Relaxed structures: Ga2PAs

A uniaxial stress strained Ga2PAs along [100]. Positive strain is tensile. Indices refer to the conventional cell of the ordered crystal (Cm). On the hexagonal axes of the simpler crystal in which P and As aren't told apart, [100] is of the type <10-12>. The atoms and the rest of the lattice relaxed, so that the only stress is the imposed one.

Ga2PAs (Cm), relaxed in PBEsol (Quantum ESPRESSO):
{"group": "Cm", "cell": {"a": 14.562, "b": 3.912, "c": 9.353, "beta": 105.89}, "sites": [["As", "2a", 0.2629, 0, 0.4019], ["As", "2a", 0.4314, 0.5, 0.7389], ["As", "2a", 0.4878, 0.5, 0.3446], ["Ga", "2a", 0.0597, 0, 0.6147], ["Ga", "2a", 0.1111, 0, 0.2126], ["Ga", "2a", 0.2225, 0.5, 0.944], ["Ga", "2a", 0.2746, 0.5, 0.5593], ["Ga", "2a", 0.3871, 0, 0.2723], ["Ga", "2a", 0.4448, 0, 0.8971], ["P", "2a", 0.0985, 0.5, 0.0662], ["P", "2a", 0.1536, 0.5, 0.6837], ["P", "2a", 0.318, 0, 0.0127]]}

Ga2PAs (Cm), -1.5% uniaxial strain along [100], relaxed in PBEsol (Quantum ESPRESSO):
{"group": "Cm", "cell": {"a": 14.343, "b": 3.922, "c": 9.398, "beta": 105.89}, "sites": [["As", "2a", 0.2632, 0, 0.4031], ["As", "2a", 0.4317, 0.5, 0.7401], ["As", "2a", 0.4877, 0.5, 0.3449], ["Ga", "2a", 0.0595, 0, 0.6139], ["Ga", "2a", 0.1112, 0, 0.212], ["Ga", "2a", 0.2223, 0.5, 0.9431], ["Ga", "2a", 0.2746, 0.5, 0.5587], ["Ga", "2a", 0.387, 0, 0.2714], ["Ga", "2a", 0.4448, 0, 0.8966], ["P", "2a", 0.0989, 0.5, 0.0673], ["P", "2a", 0.1533, 0.5, 0.6838], ["P", "2a", 0.3177, 0, 0.013]]}

Ga2PAs (Cm), +1.5% uniaxial strain along [100], relaxed in PBEsol (Quantum ESPRESSO):
{"group": "Cm", "cell": {"a": 14.78, "b": 3.903, "c": 9.309, "beta": 105.92}, "sites": [["As", "2a", 0.2626, 0, 0.4009], ["As", "2a", 0.4312, 0.5, 0.7378], ["As", "2a", 0.4878, 0.5, 0.3442], ["Ga", "2a", 0.0598, 0, 0.6153], ["Ga", "2a", 0.1111, 0, 0.2132], ["Ga", "2a", 0.2226, 0.5, 0.9448], ["Ga", "2a", 0.2747, 0.5, 0.56], ["Ga", "2a", 0.3871, 0, 0.2731], ["Ga", "2a", 0.4449, 0, 0.8977], ["P", "2a", 0.0983, 0.5, 0.0652], ["P", "2a", 0.1537, 0.5, 0.6834], ["P", "2a", 0.3182, 0, 0.0124]]}

Ga2PAs (Cm), +3% uniaxial strain along [100], relaxed in PBEsol (Quantum ESPRESSO):
{"group": "Cm", "cell": {"a": 14.999, "b": 3.895, "c": 9.265, "beta": 105.98}, "sites": [["As", "2a", 0.2625, 0, 0.4], ["As", "2a", 0.4311, 0.5, 0.7369], ["As", "2a", 0.4877, 0.5, 0.3437], ["Ga", "2a", 0.0599, 0, 0.6159], ["Ga", "2a", 0.1111, 0, 0.2138], ["Ga", "2a", 0.2227, 0.5, 0.9455], ["Ga", "2a", 0.2747, 0.5, 0.5607], ["Ga", "2a", 0.3872, 0, 0.2738], ["Ga", "2a", 0.445, 0, 0.8982], ["P", "2a", 0.0981, 0.5, 0.0644], ["P", "2a", 0.1538, 0.5, 0.683], ["P", "2a", 0.3183, 0, 0.0119]]}

Ga2PAs (Cm), +3% uniaxial strain along [100], other dimensions held, relaxed in PBEsol (Quantum ESPRESSO):
{"group": "Cm", "cell": {"a": 14.999, "b": 3.912, "c": 9.374, "beta": 106.34}, "sites": [["As", "2a", 0.2627, 0, 0.4004], ["As", "2a", 0.4313, 0.5, 0.7374], ["As", "2a", 0.488, 0.5, 0.344], ["Ga", "2a", 0.0597, 0, 0.6156], ["Ga", "2a", 0.111, 0, 0.2135], ["Ga", "2a", 0.2224, 0.5, 0.9451], ["Ga", "2a", 0.2746, 0.5, 0.5603], ["Ga", "2a", 0.387, 0, 0.2735], ["Ga", "2a", 0.4448, 0, 0.8978], ["P", "2a", 0.0982, 0.5, 0.0648], ["P", "2a", 0.154, 0.5, 0.6833], ["P", "2a", 0.3184, 0, 0.0124]]}
